Relaxed structures: Ga5Al3As4Sb4

One point defect at a time was put into Ga5Al3As4Sb4: Al vacancy (site 3 of 3); As vacancy (site 2 of 4); As-on-Sb antisite (site 3 of 4). The perfect cell has 32 atoms. Its lattice was held, and the atoms relaxed.

Ga5Al3As4Sb4 (Cm), relaxed in r2SCAN+D4:
{"group": "Cm", "cell": {"a": 27.275, "b": 4.169, "c": 7.208, "beta": 94.93}, "sites": [["Al", "2a", 0.2519, 0, 0.7684], ["Al", "2a", 0.3667, 0.5, 0.6239], ["Al", "2a", 0.4967, 0, 0.4853], ["As", "2a", 0.221, 0.5, 0.9061], ["As", "2a", 0.342, 0, 0.7884], ["As", "2a", 0.3451, 0.5, 0.2765], ["As", "2a", 0.4667, 0, 0.1535], ["Ga", "2a", 0.1281, 0, 0.3756], ["Ga", "2a", 0.13, 0.5, 0.8787], ["Ga", "2a", 0.2547, 0.5, 0.2337], ["Ga", "2a", 0.3755, 0, 0.126], ["Ga", "2a", 0.4964, 0.5, 0.008], ["Sb", "2a", 0.0937, 0, 0.0317], ["Sb", "2a", 0.0941, 0.5, 0.5324], ["Sb", "2a", 0.2239, 0, 0.407], ["Sb", "2a", 0.4635, 0.5, 0.6548]]}

A neutral Al vacancy (site 3 of 3) in Ga5Al3As4Sb4 (Cm), 32-atom cell, relaxed in r2SCAN:
31
Lattice="0 8.3671 0 0.6353 -4.1835 -7.2138 -13.6935 -2.0918 -0.003" pbc="T T T"
As -5.526 -2.146 -6.502
As -5.524 2.157 -6.492
Ga -3.102 -2.071 -6.387
Ga -3.097 2.06 -6.376
As -8.744 -4.176 -5.562
As -8.846 0.004 -5.645
Al -6.356 0.003 -5.609
Sb -12.28 -2.099 -4.74
Sb -12.258 2.096 -4.719
Al -9.608 -2.105 -4.468
Al -9.595 2.115 -4.465
Sb -2.242 -2.087 -3.88
Sb -2.224 2.077 -3.869
Al -13.255 -0.001 -3.476
Al -13.283 4.181 -3.493
Sb -6.004 4.182 -3.243
Sb -5.9 0 -2.953
Ga -3.408 4.177 -2.822
Ga -3.309 -0.005 -2.709
As -9.258 -2.08 -1.955
As -9.26 2.087 -1.952
Ga -6.798 2.146 -1.652
Ga -6.793 6.219 -1.647
As -12.636 -0.003 -1.079
As -12.668 4.188 -1.103
Ga -10.169 4.188 -0.866
Ga -10.107 0.002 -0.777
Sb -2.578 4.179 -0.318
Sb -2.551 -0.004 -0.214
Ga -13.579 -2.089 -0.054
Ga -13.596 2.089 -0.085

A neutral Al vacancy (site 3 of 3) in Ga5Al3As4Sb4 (Cm), 32-atom cell, relaxed in PBEsol:
31
Lattice="0 8.3513 0 0.629 -4.1756 -7.1958 -13.6542 -2.0878 -0.0116" pbc="T T T"
As -5.559 -2.213 -6.436
Ga -3.127 -2.072 -6.37
Ga -3.118 2.054 -6.368
As -5.55 2.221 -6.437
As -8.607 -4.172 -5.567
As -8.82 0 -5.638
Al -6.327 0.004 -5.624
Sb -12.234 -2.1 -4.736
Sb -12.208 2.097 -4.719
Al -9.561 -2.128 -4.478
Al -9.542 2.129 -4.475
Sb -2.241 -2.086 -3.87
Sb -2.212 2.089 -3.869
Al -13.206 0 -3.476
Al -13.247 4.171 -3.487
Sb -6.019 4.182 -3.32
Sb -5.907 0.009 -2.955
Ga -3.434 4.169 -2.815
Ga -3.314 0.006 -2.712
As -9.232 -2.08 -1.96
As -9.232 2.084 -1.958
Ga -6.774 2.168 -1.632
Ga -6.772 6.195 -1.634
As -12.591 -0.003 -1.079
As -12.636 4.175 -1.098
Ga -10.137 4.177 -0.869
Ga -10.068 0 -0.767
Sb -2.583 4.164 -0.315
Sb -2.547 -0.003 -0.211
Ga -13.541 -2.084 -0.062
Ga -13.567 2.078 -0.088

A neutral Al vacancy (site 3 of 3) in Ga5Al3As4Sb4 (Cm), 32-atom cell, relaxed in r2SCAN+D4:
31
Lattice="0 8.338 0 0.6271 -4.169 -7.1807 -13.6376 -2.0845 -0.0137" pbc="T T T"
As -5.521 -2.158 -6.463
As -5.518 2.168 -6.454
Ga -3.103 -2.066 -6.361
Ga -3.097 2.054 -6.352
As -8.814 0.003 -5.627
Al -6.331 0.003 -5.594
As -8.689 -4.162 -5.546
Sb -12.23 -2.092 -4.728
Sb -12.206 2.09 -4.708
Al -9.566 -2.102 -4.459
Al -9.551 2.11 -4.455
Sb -2.234 -2.081 -3.865
Sb -2.214 2.073 -3.855
Al -13.199 -0.001 -3.47
Al -13.231 4.166 -3.486
Sb -5.99 4.169 -3.256
Sb -5.883 0.002 -2.945
Ga -3.405 4.162 -2.814
Ga -3.301 -0.003 -2.702
As -9.223 -2.074 -1.954
As -9.224 2.08 -1.951
Ga -6.771 2.143 -1.645
Ga -6.766 6.195 -1.642
As -12.582 -0.003 -1.083
As -12.618 4.172 -1.105
Ga -10.129 4.172 -0.869
Ga -10.063 0.002 -0.777
Sb -2.571 4.163 -0.318
Sb -2.539 -0.004 -0.214
Ga -13.522 -2.081 -0.064
Ga -13.544 2.08 -0.094

A neutral As vacancy (site 2 of 4) in Ga5Al3As4Sb4 (Cm), 32-atom cell, relaxed in r2SCAN:
31
Lattice="0 8.3671 0 0.6353 -4.1835 -7.2138 -13.6935 -2.0918 -0.003" pbc="T T T"
Ga -12.86 -6.158 -7.171
As -5.617 -2.153 -6.84
As -5.458 2.065 -6.554
Ga -3.151 -2.107 -6.41
Ga -2.986 2.08 -6.339
As -8.801 -4.183 -5.647
Al -6.352 -4.149 -5.556
Al -6.346 -0.109 -5.643
As -8.824 0.002 -5.638
Sb -12.284 -2.076 -4.681
Sb -12.104 2.128 -4.594
Al -9.641 -2.13 -4.49
Al -9.386 2.128 -4.339
Sb -2.346 -2.134 -3.866
Sb -2.192 2.084 -3.83
Al -13.339 4.19 -3.493
Al -13.236 0.043 -3.437
Sb -5.914 -0.068 -3.006
Sb -5.973 3.963 -2.927
Ga -3.296 0.012 -2.687
Ga -3.363 4.113 -2.68
Ga -7.611 1.839 -2.119
As -9.2 -2.047 -1.994
Ga -6.738 6.157 -1.727
As -12.496 0.066 -1.078
As -12.734 4.238 -1.07
Ga -9.887 0.191 -0.922
Ga -10.339 4.594 -0.689
Sb -2.506 0.017 -0.201
Sb -2.525 4.152 -0.222
Ga -13.546 2.077 -0.027

A neutral As vacancy (site 2 of 4) in Ga5Al3As4Sb4 (Cm), 32-atom cell, relaxed in PBEsol:
31
Lattice="0 8.3513 0 0.629 -4.1756 -7.1958 -13.6542 -2.0878 -0.0116" pbc="T T T"
Ga -12.805 -6.14 -7.167
As -5.618 -2.147 -6.851
As -5.442 2.067 -6.536
Ga -3.155 -2.104 -6.417
Ga -2.978 2.075 -6.339
As -8.781 -4.176 -5.642
Al -6.329 -0.105 -5.63
As -8.807 0.015 -5.62
Al -6.332 -4.135 -5.534
Sb -12.251 -2.073 -4.678
Sb -12.062 2.132 -4.596
Al -9.605 -2.12 -4.481
Al -9.354 2.132 -4.299
Sb -2.363 -2.133 -3.869
Sb -2.183 2.081 -3.828
Al -13.32 4.18 -3.501
Al -13.193 0.051 -3.442
Sb -5.913 -0.06 -2.992
Sb -5.984 3.916 -2.905
Ga -3.296 0.013 -2.684
Ga -3.375 4.095 -2.684
Ga -7.639 1.808 -2.058
As -9.166 -2.031 -1.99
Ga -6.709 6.134 -1.729
As -12.436 0.075 -1.088
As -12.702 4.231 -1.083
Ga -9.845 0.2 -0.931
Ga -10.299 4.566 -0.706
Sb -2.483 0.022 -0.204
Sb -2.509 4.144 -0.233
Ga -13.496 2.076 -0.04

A neutral As vacancy (site 2 of 4) in Ga5Al3As4Sb4 (Cm), 32-atom cell, relaxed in r2SCAN+D4:
31
Lattice="0 8.338 0 0.6271 -4.169 -7.1807 -13.6376 -2.0845 -0.0137" pbc="T T T"
Ga -12.803 -6.132 -7.152
As -5.601 -2.148 -6.816
As -5.436 2.057 -6.525
Ga -3.145 -2.097 -6.385
Ga -2.972 2.074 -6.315
As -8.765 -4.167 -5.633
Al -6.32 -0.109 -5.621
As -8.792 0.002 -5.624
Al -6.324 -4.136 -5.53
Sb -12.237 -2.069 -4.669
Sb -12.058 2.125 -4.586
Al -9.601 -2.121 -4.479
Al -9.352 2.123 -4.326
Sb -2.353 -2.127 -3.847
Sb -2.183 2.076 -3.814
Al -13.298 4.176 -3.491
Al -13.182 0.045 -3.433
Sb -5.902 -0.062 -2.99
Sb -5.965 3.931 -2.908
Ga -3.291 0.018 -2.672
Ga -3.362 4.095 -2.669
Ga -7.624 1.818 -2.105
As -9.16 -2.036 -1.993
Ga -6.708 6.131 -1.724
As -12.43 0.073 -1.086
As -12.681 4.222 -1.08
Ga -9.833 0.199 -0.931
Ga -10.293 4.573 -0.702
Sb -2.486 0.02 -0.199
Sb -2.51 4.135 -0.224
Ga -13.486 2.072 -0.039

A neutral As-on-Sb antisite (site 3 of 4) in Ga5Al3As4Sb4 (Cm), 32-atom cell, relaxed in r2SCAN:
32
Lattice="0 8.3671 0 0.6353 -4.1835 -7.2138 -13.6935 -2.0918 -0.003" pbc="T T T"
Ga -12.928 2.092 -7.184
As -5.522 -2.093 -6.544
As -5.486 2.093 -6.536
Ga -3.032 -2.091 -6.335
Ga -3.006 2.091 -6.333
As -8.91 -4.201 -5.677
As -8.9 0.017 -5.671
Al -6.444 -4.195 -5.538
Al -6.431 0.011 -5.529
Sb -12.29 -2.092 -4.716
As -12.277 2.092 -4.727
Al -9.661 -2.091 -4.504
Al -9.795 2.091 -4.512
Sb -2.201 -2.117 -3.851
Sb -2.195 2.118 -3.847
Al -13.231 0.1 -3.561
Al -13.234 4.084 -3.562
Sb -5.81 -0.001 -2.934
Sb -5.873 4.185 -2.939
Ga -3.182 0.001 -2.708
Ga -3.271 4.183 -2.706
As -9.27 -2.087 -1.997
As -9.299 2.087 -2.018
Ga -6.834 2.083 -1.715
Ga -6.815 6.285 -1.693
As -12.684 0.003 -1.119
As -12.68 4.18 -1.119
Ga -10.208 0.004 -0.907
Ga -10.197 4.179 -0.906
Sb -2.531 0.003 -0.201
Sb -2.552 4.18 -0.223
Ga -13.58 2.091 -0.056

A neutral As-on-Sb antisite (site 3 of 4) in Ga5Al3As4Sb4 (Cm), 32-atom cell, relaxed in PBEsol:
32
Lattice="0 8.3513 0 0.629 -4.1756 -7.1958 -13.6542 -2.0878 -0.0116" pbc="T T T"
Ga -12.889 2.088 -7.174
As -5.509 -2.089 -6.534
As -5.47 2.088 -6.524
Ga -3.031 -2.087 -6.325
Ga -3.002 2.087 -6.322
As -8.893 -4.194 -5.673
As -8.883 0.018 -5.667
Al -6.431 -4.187 -5.531
Al -6.418 0.011 -5.519
Sb -12.256 -2.088 -4.71
As -12.242 2.088 -4.727
Al -9.627 -2.087 -4.496
Al -9.764 2.087 -4.503
Sb -2.195 -2.115 -3.848
Sb -2.189 2.116 -3.843
Al -13.192 0.102 -3.558
Al -13.195 4.073 -3.559
Sb -5.795 -0.001 -2.931
Sb -5.866 4.178 -2.936
Ga -3.175 0 -2.705
Ga -3.272 4.176 -2.7
As -9.249 -2.082 -1.994
As -9.277 2.082 -2.015
Ga -6.82 2.077 -1.713
Ga -6.802 6.275 -1.69
As -12.651 0.002 -1.12
As -12.646 4.172 -1.12
Ga -10.182 0.004 -0.913
Ga -10.169 4.171 -0.912
Sb -2.517 0.005 -0.203
Sb -2.538 4.172 -0.224
Ga -13.535 2.087 -0.063

A neutral As-on-Sb antisite (site 3 of 4) in Ga5Al3As4Sb4 (Cm), 32-atom cell, relaxed in r2SCAN+D4:
32
Lattice="0 8.338 0 0.6271 -4.169 -7.1807 -13.6376 -2.0845 -0.0137" pbc="T T T"
Ga -12.88 2.085 -7.161
As -5.504 -2.086 -6.519
As -5.468 2.086 -6.51
Ga -3.026 -2.084 -6.31
Ga -3 2.083 -6.307
As -8.879 -4.186 -5.659
As -8.869 0.017 -5.653
Al -6.422 -4.18 -5.52
Al -6.409 0.011 -5.51
Sb -12.242 -2.084 -4.704
As -12.229 2.085 -4.717
Al -9.622 -2.084 -4.491
Al -9.756 2.084 -4.499
Sb -2.194 -2.11 -3.837
Sb -2.187 2.111 -3.832
Al -13.179 0.1 -3.555
Al -13.182 4.069 -3.556
Sb -5.788 -0.001 -2.926
Sb -5.854 4.171 -2.931
Ga -3.17 0.001 -2.699
Ga -3.262 4.168 -2.697
As -9.236 -2.079 -1.994
As -9.265 2.079 -2.016
Ga -6.809 2.075 -1.712
Ga -6.79 6.263 -1.689
As -12.634 0.003 -1.123
As -12.63 4.166 -1.123
Ga -10.169 0.004 -0.911
Ga -10.157 4.165 -0.91
Sb -2.519 0.004 -0.201
Sb -2.541 4.165 -0.224
Ga -13.525 2.084 -0.066
